Computed properties of B8N4As3P (R3m)

This crystal was built from B2NP (R3m; itself made from BP by substitution) by replacing 75% of the P by As in an ordered pattern.

Structure relaxed by PBEsol in the program VASP. Relaxed separately: the machine-learned potential SevenNet-0.

Computing times, on virtual CPUs of a shared server
Method | k-points | One run
PBEsol (VASP) | 8×8×8 | 3.2 min on 2 CPUs
SevenNet-0 | n/a | 1.1 s on 1 CPU
One run is the wall time to compute the 16-atom cell from scratch, at fixed geometry with those k-points, plus any analysis of its bands, orbitals and charges, which differs between methods.

The formation energy's elemental references include orthorhombic P.

The crystal is trigonal (R3m). Its primitive cell in POSCAR format:
B8N4As3P
1.0
-5.9471 0 0
2.9735 5.1503 0
0 -3.4336 -4.9282
B N As P
8 4 3 1
Direct
0.0144 0.0288 0.0401
0.0144 0.5257 0.0401
0.5096 0.0193 0.0289
0.5113 0.5257 0.0401
0.9927 0.4732 0.4537
0.9829 0.9659 0.4488
0.4805 0.4732 0.4537
0.4805 0.961 0.4537
0.881 0.2583 0.1355
0.8783 0.7566 0.135
0.3773 0.2583 0.1355
0.3773 0.7546 0.1355
0.876 0.251 0.627
0.876 0.7519 0.627
0.375 0.251 0.627
0.3728 0.7455 0.6183

Method | Formation energy (eV/atom) | Volume per atom (Å³) | Bulk modulus (GPa)
PBEsol | −0.034 | 9.43 | n/a
SevenNet-0 | −0.091 | 9.17 | 268

It has no band gap in PBEsol. The tight-binding model GFN1-xTB disagrees on the band gap, giving 0.29 eV.

At 0 K, SevenNet-0 finds no imaginary vibration at the zone centre. Its PBEsol energy of mixing from B2NP and B2NAs in the R3m structure is +5 meV/atom.